Relaxed structures: Ta2TiSiC4

In Ta2TiSiC4, every Ti atom was replaced by V, Nb or Hf. Each began in the structure of Ta2TiSiC4, and the atoms and the lattice relaxed within its symmetry.

Ta2TiSiC4 (P3m1), relaxed in TM (VASP):
{"group": "P3m1", "cell": {"a": 3.315, "c": 10.728}, "sites": [["C", "1a", 0, 0, 0.0027], ["C", "1a", 0, 0, 0.4849], ["C", "1b", "1/3", "2/3", 0.2664], ["C", "1c", "2/3", "1/3", 0.741], ["Si", "1b", "1/3", "2/3", 0.4433], ["Ta", "1a", 0, 0, 0.1959], ["Ta", "1c", "2/3", "1/3", 0.9326], ["Ti", "1a", 0, 0, 0.6853]]}

Ta2VSiC4 (P3m1), relaxed in PBEsol (our DFT code):
{"group": "P3m1", "cell": {"a": 3.23, "c": 10.831}, "sites": [["C", "1a", 0, 0, 0.0052], ["C", "1a", 0, 0, 0.4949], ["C", "1b", "1/3", "2/3", 0.2722], ["C", "1c", "2/3", "1/3", 0.7307], ["Si", "1b", "1/3", "2/3", 0.4494], ["Ta", "1a", 0, 0, 0.1937], ["Ta", "1c", "2/3", "1/3", 0.9231], ["V", "1a", 0, 0, 0.6829]]}

Ta2VSiC4 (P3m1), relaxed in TM (VASP):
{"group": "P3m1", "cell": {"a": 3.232, "c": 10.872}, "sites": [["C", "1a", 0, 0, 0.0062], ["C", "1a", 0, 0, 0.4935], ["C", "1b", "1/3", "2/3", 0.2732], ["C", "1c", "2/3", "1/3", 0.7309], ["Si", "1b", "1/3", "2/3", 0.449], ["Ta", "1a", 0, 0, 0.194], ["Ta", "1c", "2/3", "1/3", 0.9232], ["V", "1a", 0, 0, 0.6819]]}

Ta2VSiC4 (P3m1), relaxed in HSE06 (our DFT code):
{"group": "P3m1", "cell": {"a": 3.23, "c": 10.871}, "sites": [["C", "1a", 0, 0, 0.0061], ["C", "1a", 0, 0, 0.4948], ["C", "1b", "1/3", "2/3", 0.2723], ["C", "1c", "2/3", "1/3", 0.7308], ["Si", "1b", "1/3", "2/3", 0.4485], ["Ta", "1a", 0, 0, 0.1936], ["Ta", "1c", "2/3", "1/3", 0.9238], ["V", "1a", 0, 0, 0.6821]]}

Ta2NbSiC4 (P3m1), relaxed in r2SCAN (our DFT code):
{"group": "P3m1", "cell": {"a": 3.304, "c": 11.112}, "sites": [["C", "1a", 0, 0, 0.0095], ["C", "1a", 0, 0, 0.4822], ["C", "1b", "1/3", "2/3", 0.2657], ["C", "1c", "2/3", "1/3", 0.7467], ["Nb", "1a", 0, 0, 0.6815], ["Si", "1b", "1/3", "2/3", 0.4385], ["Ta", "1a", 0, 0, 0.1941], ["Ta", "1c", "2/3", "1/3", 0.9337]]}

Ta2NbSiC4 (P3m1), relaxed in PBEsol (our DFT code):
{"group": "P3m1", "cell": {"a": 3.287, "c": 11.071}, "sites": [["C", "1a", 0, 0, 0.0095], ["C", "1a", 0, 0, 0.4829], ["C", "1b", "1/3", "2/3", 0.2661], ["C", "1c", "2/3", "1/3", 0.7458], ["Nb", "1a", 0, 0, 0.6814], ["Si", "1b", "1/3", "2/3", 0.4397], ["Ta", "1a", 0, 0, 0.194], ["Ta", "1c", "2/3", "1/3", 0.9327]]}

Ta2NbSiC4 (P3m1), relaxed in TM (VASP):
{"group": "P3m1", "cell": {"a": 3.286, "c": 11.104}, "sites": [["C", "1a", 0, 0, 0.0103], ["C", "1a", 0, 0, 0.4817], ["C", "1b", "1/3", "2/3", 0.2673], ["C", "1c", "2/3", "1/3", 0.7456], ["Nb", "1a", 0, 0, 0.6804], ["Si", "1b", "1/3", "2/3", 0.4398], ["Ta", "1a", 0, 0, 0.1944], ["Ta", "1c", "2/3", "1/3", 0.9325]]}

Ta2NbSiC4 (P3m1), relaxed in HSE06 (our DFT code):
{"group": "P3m1", "cell": {"a": 3.292, "c": 11.099}, "sites": [["C", "1a", 0, 0, 0.0098], ["C", "1a", 0, 0, 0.4829], ["C", "1b", "1/3", "2/3", 0.2658], ["C", "1c", "2/3", "1/3", 0.746], ["Nb", "1a", 0, 0, 0.6814], ["Si", "1b", "1/3", "2/3", 0.439], ["Ta", "1a", 0, 0, 0.1939], ["Ta", "1c", "2/3", "1/3", 0.9331]]}

Ta2HfSiC4 (P3m1), relaxed in r2SCAN (our DFT code):
{"group": "P3m1", "cell": {"a": 3.42, "c": 10.689}, "sites": [["C", "1a", 0, 0, 0.0001], ["C", "1a", 0, 0, 0.4757], ["C", "1b", "1/3", "2/3", 0.258], ["C", "1c", "2/3", "1/3", 0.7534], ["Hf", "1a", 0, 0, 0.6892], ["Si", "1b", "1/3", "2/3", 0.4329], ["Ta", "1a", 0, 0, 0.1967], ["Ta", "1c", "2/3", "1/3", 0.9461]]}

Ta2HfSiC4 (P3m1), relaxed in PBEsol (our DFT code):
{"group": "P3m1", "cell": {"a": 3.437, "c": 10.396}, "sites": [["C", "1a", 0, 0, 0.4709], ["C", "1a", 0, 0, 0.999], ["C", "1b", "1/3", "2/3", 0.2556], ["C", "1c", "2/3", "1/3", 0.7518], ["Hf", "1a", 0, 0, 0.6909], ["Si", "1b", "1/3", "2/3", 0.4351], ["Ta", "1a", 0, 0, 0.2012], ["Ta", "1c", "2/3", "1/3", 0.9475]]}

Ta2HfSiC4 (P3m1), relaxed in TM (VASP):
{"group": "P3m1", "cell": {"a": 3.443, "c": 10.364}, "sites": [["C", "1a", 0, 0, 0.4694], ["C", "1a", 0, 0, 0.9991], ["C", "1b", "1/3", "2/3", 0.2564], ["C", "1c", "2/3", "1/3", 0.7509], ["Hf", "1a", 0, 0, 0.6902], ["Si", "1b", "1/3", "2/3", 0.4359], ["Ta", "1a", 0, 0, 0.2026], ["Ta", "1c", "2/3", "1/3", 0.9474]]}

Ta2HfSiC4 (P3m1), relaxed in HSE06 (our DFT code):
{"group": "P3m1", "cell": {"a": 3.419, "c": 10.659}, "sites": [["C", "1a", 0, 0, 0.4752], ["C", "1a", 0, 0, 0.9999], ["C", "1b", "1/3", "2/3", 0.2575], ["C", "1c", "2/3", "1/3", 0.7538], ["Hf", "1a", 0, 0, 0.6897], ["Si", "1b", "1/3", "2/3", 0.4327], ["Ta", "1a", 0, 0, 0.1968], ["Ta", "1c", "2/3", "1/3", 0.9463]]}

Ta2HfSiC4 (P3m1), held on the lattice of Ta2TiSiC4, relaxed in r2SCAN (our DFT code):
{"group": "P3m1", "cell": {"a": 3.325, "c": 10.763}, "sites": [["C", "1a", 0, 0, 0.0046], ["C", "1a", 0, 0, 0.4754], ["C", "1b", "1/3", "2/3", 0.2618], ["C", "1c", "2/3", "1/3", 0.7532], ["Hf", "1a", 0, 0, 0.6835], ["Si", "1b", "1/3", "2/3", 0.4345], ["Ta", "1a", 0, 0, 0.1964], ["Ta", "1c", "2/3", "1/3", 0.9424]]}

Ta2HfSiC4 (P3m1), held on the lattice of Ta2TiSiC4, relaxed in PBEsol (our DFT code):
{"group": "P3m1", "cell": {"a": 3.316, "c": 10.662}, "sites": [["C", "1a", 0, 0, 0.0051], ["C", "1a", 0, 0, 0.473], ["C", "1b", "1/3", "2/3", 0.2614], ["C", "1c", "2/3", "1/3", 0.7527], ["Hf", "1a", 0, 0, 0.6832], ["Si", "1b", "1/3", "2/3", 0.4362], ["Ta", "1a", 0, 0, 0.1983], ["Ta", "1c", "2/3", "1/3", 0.9421]]}

Ta2HfSiC4 (P3m1), held on the lattice of Ta2TiSiC4, relaxed in TM (VASP):
{"group": "P3m1", "cell": {"a": 3.316, "c": 10.724}, "sites": [["C", "1a", 0, 0, 0.006], ["C", "1a", 0, 0, 0.4724], ["C", "1b", "1/3", "2/3", 0.2626], ["C", "1c", "2/3", "1/3", 0.7528], ["Hf", "1a", 0, 0, 0.6819], ["Si", "1b", "1/3", "2/3", 0.4364], ["Ta", "1a", 0, 0, 0.1984], ["Ta", "1c", "2/3", "1/3", 0.9416]]}

Ta2HfSiC4 (P3m1), held on the lattice of Ta2TiSiC4, relaxed in HSE06 (our DFT code):
{"group": "P3m1", "cell": {"a": 3.321, "c": 10.71}, "sites": [["C", "1a", 0, 0, 0.0038], ["C", "1a", 0, 0, 0.475], ["C", "1b", "1/3", "2/3", 0.2611], ["C", "1c", "2/3", "1/3", 0.7537], ["Hf", "1a", 0, 0, 0.6844], ["Si", "1b", "1/3", "2/3", 0.4341], ["Ta", "1a", 0, 0, 0.1964], ["Ta", "1c", "2/3", "1/3", 0.9436]]}
